Tetragonal MgCd5Zn4Sn2 from first principles

MgCd5Zn4Sn2 was derived from Mg3Zn2Sn (P4/mmm) by replacing 83.3% of the Mg by Cd in an ordered pattern.

The geometry is from r2SCAN (500 eV cutoff) under symmetry constraints. Values from PBEsol and the machine-learned potential PET-OMAD-S follow a separate relaxation.

Computing times, on virtual CPUs of a shared Intel Xeon server
Method | k-points | One run
r2SCAN | 7×7×7 | 3.5 min on 1 CPU
PBEsol | 7×7×7 | 1.9 min on 1 CPU
r2SCAN+rVV10 | 7×7×7 | 1.9 min on 1 CPU
HISS | 7×7×7 | 3.9 min on 16 CPUs
PET-OMAD-S | n/a | under 1 s on 1 CPU
One run is the wall time to compute the 12-atom cell from scratch, at fixed geometry with those k-points, plus any analysis of its bands, orbitals and charges, which differs between methods.

The cell's proportions changed by 25% as it relaxed. A machine-learned potential finds that this structure, once disturbed, distorts and gains at least 13 meV per atom. The density of states is a broadened average over interpolated bands, and can be 20% or more from the value at the Fermi level itself.

The crystal is tetragonal (I4/mmm). Its primitive cell in POSCAR format:
MgCd5Zn4Sn2
1.0
-3.0604 3.0604 0
-3.0604 -3.0604 0
3.0604 0 12.9625
Mg Cd Zn Sn
1 5 4 2
Direct
0 0 0
0.5 0.5 0
0.1481 0.1481 0.2961
0.6517 0.6517 0.3034
0.3483 0.3483 0.6966
0.8519 0.8519 0.7039
0.0753 0.5753 0.1505
0.5753 0.0753 0.1505
0.4247 0.9247 0.8495
0.9247 0.4247 0.8495
0.25 0.75 0.5
0.75 0.25 0.5

Method | Formation energy (eV/atom) | Volume per atom (Å³) | Bulk modulus (GPa) | Density of states within 0.4 eV of E_F (states/eV per atom)
r2SCAN | 0.097 | 20.23 | n/a | 0.32
PBEsol | 0.050 | 19.73 | n/a | 0.34
PET-OMAD-S | 0.037 | 19.65 | 61 | n/a

It has no band gap in r2SCAN, and the states at the Fermi level are mainly Cd p, Zn p and Sn p. It has none in HISS either.

At 0 K, r2SCAN finds it unstable, with imaginary vibration at the zone centre (down to 39i cm⁻¹). In r2SCAN it is unstable against its elements.